Relaxed structures: CaRu2O6

Films of CaRu2O6 with (11-20) faces were cut to different thicknesses. Each has the bulk's composition, and bare surfaces. Indices refer to the conventional cell of the ordered crystal (P-31m). The in-plane lattice was held at the bulk's, and all atoms relaxed.

CaRu2O6 (P-31m), relaxed in r2SCAN+D3(BJ):
{"group": "P-31m", "cell": {"a": 5.205, "c": 4.736}, "sites": [["Ca", "1a", 0, 0, 0], ["O", "6k", 0, 0.3767, 0.2848], ["Ru", "2d", "1/3", "2/3", 0.5]]}

The (11-20) surface of CaRu2O6 (P-31m), 5.2 Å film, relaxed in r2SCAN:
18
Lattice="4.7888 0 0 0 9.0213 0 0 0 17.5551" pbc="T T F"
O 1.03 2.703 6.608
O 1.03 6.319 6.608
O 2.676 0 7.138
Ca 4.563 4.511 7.289
Ru 1.648 1.479 7.681
Ru 1.648 7.543 7.681
O 0.434 0 7.945
O 3.266 2.72 8.051
O 3.266 6.301 8.051
O 1.522 1.79 9.505
O 1.522 7.231 9.505
O 4.355 4.511 9.61
Ru 3.14 3.032 9.874
Ru 3.14 5.989 9.874
Ca 0.226 0 10.266
O 2.112 4.511 10.417
O 3.759 1.808 10.947
O 3.759 7.213 10.947

The (11-20) surface of CaRu2O6 (P-31m), 5.2 Å film, relaxed in PBEsol:
18
Lattice="4.7659 0 0 0 8.9989 0 0 0 17.5551" pbc="T T F"
O 1.015 2.709 6.62
O 1.015 6.29 6.62
O 2.654 0 7.115
Ca 4.54 4.499 7.311
Ru 1.639 1.474 7.683
Ru 1.639 7.524 7.683
O 0.428 0 7.944
O 3.242 2.71 8.049
O 3.242 6.289 8.049
O 1.524 1.79 9.506
O 1.524 7.209 9.506
O 4.338 4.499 9.611
Ru 3.127 3.025 9.872
Ru 3.127 5.974 9.872
Ca 0.225 0 10.244
O 2.111 4.499 10.441
O 3.75 1.791 10.935
O 3.75 7.208 10.935

The (11-20) surface of CaRu2O6 (P-31m), 5.2 Å film, relaxed in r2SCAN+D3(BJ):
18
Lattice="4.7364 0 0 0 9.0156 0 0 0 17.5551" pbc="T T F"
O 1.028 2.701 6.594
O 1.028 6.314 6.594
O 2.658 0 7.138
Ca 4.519 4.508 7.287
Ru 1.63 1.477 7.676
Ru 1.63 7.538 7.676
O 0.416 0 7.939
O 3.245 2.715 8.057
O 3.245 6.3 8.057
O 1.492 1.792 9.498
O 1.492 7.223 9.498
O 4.32 4.508 9.616
Ru 3.107 3.03 9.879
Ru 3.107 5.985 9.879
Ca 0.218 0 10.268
O 2.078 4.508 10.418
O 3.709 1.807 10.961
O 3.709 7.209 10.961

The (11-20) surface of CaRu2O6 (P-31m), 7.8 Å film, relaxed in r2SCAN:
27
Lattice="4.7888 0 0 0 9.0213 0 0 0 20.1533" pbc="T T F"
O 1.024 2.613 6.514
O 1.024 6.409 6.514
O 2.865 0 7.262
Ca 4.574 4.511 7.52
Ru 1.754 1.522 7.629
Ru 1.754 7.499 7.629
O 0.591 0 7.763
O 3.135 2.891 8.266
O 3.135 6.131 8.266
O 1.281 1.79 9.386
O 1.073 4.511 9.392
O 1.281 7.231 9.386
Ca 0 0 10.077
Ru 2.394 3.285 10.077
Ru 2.394 5.736 10.077
O 3.508 1.79 10.767
O 3.716 4.511 10.761
O 3.508 7.231 10.767
O 1.654 2.891 11.888
O 1.654 6.131 11.888
O 4.198 0 12.39
Ru 3.035 1.522 12.524
Ru 3.035 7.499 12.524
Ca 0.215 4.511 12.634
O 1.924 0 12.891
O 3.765 2.613 13.64
O 3.765 6.409 13.64

The (11-20) surface of CaRu2O6 (P-31m), 7.8 Å film, relaxed in PBEsol:
27
Lattice="4.7659 0 0 0 8.9989 0 0 0 20.1533" pbc="T T F"
O 0.993 2.628 6.535
O 0.993 6.371 6.535
O 2.824 0 7.238
Ca 4.544 4.499 7.543
Ru 1.728 1.517 7.634
Ru 1.728 7.482 7.634
O 0.566 0 7.769
O 3.104 2.879 8.27
O 3.104 6.12 8.27
O 1.271 1.786 9.395
O 1.056 4.499 9.408
O 1.271 7.213 9.395
Ca 0 0 10.077
Ru 2.383 3.276 10.077
Ru 2.383 5.723 10.077
O 3.71 4.499 10.745
O 3.495 1.786 10.758
O 3.495 7.213 10.758
O 1.662 2.879 11.883
O 1.662 6.12 11.883
O 4.2 0 12.384
Ru 3.038 1.517 12.519
Ru 3.038 7.482 12.519
Ca 0.222 4.499 12.611
O 1.942 0 12.915
O 3.772 2.628 13.619
O 3.772 6.371 13.619

The (11-20) surface of CaRu2O6 (P-31m), 7.8 Å film, relaxed in r2SCAN+D3(BJ):
27
Lattice="4.7364 0 0 0 9.0156 0 0 0 20.1533" pbc="T T F"
O 1.023 2.61 6.502
O 1.023 6.405 6.502
O 2.854 0 7.266
Ca 4.531 4.508 7.498
Ru 1.744 1.522 7.626
Ru 1.744 7.493 7.626
O 0.584 0 7.758
O 3.119 2.886 8.27
O 3.119 6.129 8.27
O 1.262 1.79 9.38
O 1.053 4.508 9.381
O 1.262 7.226 9.38
Ca 0 0 10.077
Ru 2.368 3.284 10.077
Ru 2.368 5.731 10.077
O 3.474 1.79 10.773
O 3.683 4.508 10.772
O 3.474 7.226 10.773
O 1.617 2.886 11.883
O 1.617 6.129 11.883
O 4.152 0 12.395
Ru 2.992 1.522 12.527
Ru 2.992 7.493 12.527
Ca 0.206 4.508 12.656
O 1.882 0 12.887
O 3.713 2.61 13.651
O 3.713 6.405 13.651

The (11-20) surface of CaRu2O6 (P-31m), 10.4 Å film, relaxed in r2SCAN:
36
Lattice="4.7888 0 0 0 9.0213 0 0 0 22.7514" pbc="T T F"
O 1.005 2.548 6.466
O 1.005 6.473 6.466
O 2.749 0 7.186
Ru 1.659 1.518 7.623
Ru 1.659 7.503 7.623
O 0.521 0 7.896
Ca 4.45 4.511 8.123
O 3.221 2.394 8.325
O 3.221 6.627 8.325
O 1.828 4.511 8.914
O 1.04 1.964 9.321
O 1.04 7.058 9.321
Ru 2.486 3.101 10.08
Ru 2.486 5.92 10.08
Ca 4.742 0 10.213
O 3.897 4.511 10.362
O 3.145 1.486 10.908
O 3.145 7.536 10.908
O 1.643 3.025 11.844
O 1.643 5.996 11.844
O 0.892 0 12.389
Ca 0.046 4.511 12.539
Ru 2.303 1.41 12.671
Ru 2.303 7.612 12.671
O 3.749 2.547 13.43
O 3.749 6.474 13.43
O 2.961 0 13.837
O 1.568 2.117 14.427
O 1.568 6.905 14.427
Ca 0.339 0 14.628
O 4.267 4.511 14.855
Ru 3.129 2.992 15.128
Ru 3.129 6.029 15.128
O 2.04 4.511 15.565
O 3.784 1.962 16.285
O 3.784 7.059 16.285

The (11-20) surface of CaRu2O6 (P-31m), 10.4 Å film, relaxed in PBEsol:
36
Lattice="4.7659 0 0 0 8.9989 0 0 0 22.7514" pbc="T T F"
O 0.908 2.571 6.514
O 0.908 6.428 6.514
O 2.66 0 7.164
Ru 1.591 1.512 7.642
Ru 1.591 7.487 7.642
O 0.447 0 7.911
Ca 4.391 4.499 8.101
O 3.158 2.399 8.33
O 3.158 6.6 8.33
O 1.76 4.499 8.933
O 1.013 1.942 9.354
O 1.013 7.057 9.354
Ru 2.451 3.094 10.078
Ru 2.451 5.904 10.078
Ca 4.726 0 10.257
O 3.863 4.499 10.336
O 3.126 1.488 10.91
O 3.126 7.511 10.91
O 1.64 3.012 11.842
O 1.64 5.987 11.842
O 0.903 0 12.416
Ca 0.039 4.499 12.495
Ru 2.315 1.405 12.674
Ru 2.315 7.594 12.674
O 3.752 2.557 13.398
O 3.752 6.441 13.398
O 3.006 0 13.819
O 1.608 2.1 14.421
O 1.608 6.899 14.421
Ca 0.375 0 14.651
O 4.319 4.499 14.841
Ru 3.174 2.988 15.11
Ru 3.174 6.011 15.11
O 2.106 4.499 15.587
O 3.858 1.928 16.238
O 3.858 7.07 16.238

The (11-20) surface of CaRu2O6 (P-31m), 10.4 Å film, relaxed in r2SCAN+D3(BJ):
36
Lattice="4.7364 0 0 0 9.0156 0 0 0 22.7514" pbc="T T F"
O 0.981 2.546 6.462
O 0.981 6.47 6.462
O 2.716 0 7.177
Ru 1.632 1.518 7.623
Ru 1.632 7.497 7.623
O 0.501 0 7.91
Ca 4.398 4.508 8.122
O 3.192 2.38 8.325
O 3.192 6.635 8.325
O 1.835 4.508 8.897
O 1.013 1.976 9.319
O 1.013 7.04 9.319
Ru 2.465 3.099 10.079
Ru 2.465 5.917 10.079
Ca 4.7 0 10.218
O 3.875 4.508 10.363
O 3.106 1.476 10.904
O 3.106 7.539 10.904
O 1.63 3.032 11.847
O 1.63 5.984 11.847
O 0.861 0 12.388
Ca 0.037 4.508 12.533
Ru 2.272 1.409 12.672
Ru 2.272 7.606 12.672
O 3.723 2.532 13.432
O 3.723 6.484 13.432
O 2.901 0 13.855
O 1.544 2.128 14.426
O 1.544 6.888 14.426
Ca 0.338 0 14.63
O 4.235 4.508 14.842
Ru 3.105 2.989 15.128
Ru 3.105 6.026 15.128
O 2.021 4.508 15.574
O 3.755 1.962 16.289
O 3.755 7.054 16.289
